YScAsTe (R3m)

The starting structure is a calculated one from the Alexandria database (agm005190453).

How was it computed?
Our DFT code relaxed the cell in r2SCAN, with our DFT code's soft PAW datasets, plane waves to 500 eV, Gaussian smearing of 0.1 eV. A copy was also relaxed with the hybrid HSE06 (our DFT code).

Computing times, on virtual CPUs of a shared AMD EPYC server
Method | k-points | One run
r2SCAN (our DFT code) | 11×11×11 | 88 s on 1 CPU
LAK (VASP) | 11×11×11 | not given
OFR2 (VASP) | 11×11×11 | not given
HISS (our DFT code) | 9×9×9 | 39 s on 8 CPUs
HSE06 (our DFT code) | 9×9×9 | 43 s on 8 CPUs
One run is the wall time to compute the 4-atom cell from scratch, at fixed geometry with those k-points, plus any analysis of its bands, orbitals and charges, which differs between methods.

The plasma energy is the unscreened one, from the bands' slopes on the Fermi surface, which was sampled on a fine grid of its own, and not on the k-mesh. It is not the plasmon's energy, which is shifted by transitions between bands. Among metals that have been measured, Drude fits to optical data mostly come within 10% of such values for simple and noble metals. They are up to about 40% lower for transition metals and their compounds, and lower still for strongly correlated ones. The mean over directions is a root mean square, and can be far from the value in any one direction: here the values in the basal plane and along c differ by a factor of up to 2.4. The resistivity is only the part that phonons cause in a perfect, ordered crystal, by the Boltzmann equation with harmonic phonons and no thermal expansion. In tests, half of 74 compounds measured 1.1 to 2 times r2SCAN's value, or 1.2 to 2.1 times PBEsol's, in part from their defects. A quarter measured more, carbides often several times as much, and a few about a third less than was computed. The mean over directions is the inverse of the mean conductivity, and is near a polycrystal's value. HSE06 tends to make a metal's bands too wide and its moments too large, so a GGA is often nearer to measurement.

What does the calculation predict?
Property | r2SCAN | HSE06
Formation energy (eV/atom) | −1.616 | −1.608
Volume per atom (Å³) | 24.97 | 24.71
Resistivity from phonons at 300 K (mean over directions), in μΩ cm | 47.1 | n/a
Drude plasma energy (mean over directions), in eV | 2.91 | n/a

It has no band gap in r2SCAN, and the states at the Fermi level are mainly Y d and Sc d. It has none in HISS or HSE06 either. PBEsol in our DFT code disagrees on the resistivity from phonons at 300 K (mean over directions), giving 34.2 μΩ cm.

What is known of its stability?
At 0 K, r2SCAN finds no imaginary vibration in a supercell of 256 atoms.

Where are the atoms?
The crystal is trigonal (R3m). Its primitive cell in POSCAR format:
YScAsTe
1.0
-4.0406 0 0
2.0203 -3.4993 0
2.0203 1.1664 7.064
Sc As Y Te
1 1 1 1
Direct
0.6201 0.81 0.4301
0.8255 0.4127 0.2382
0.0004 0.0002 0.0006
0.4675 0.2337 0.7012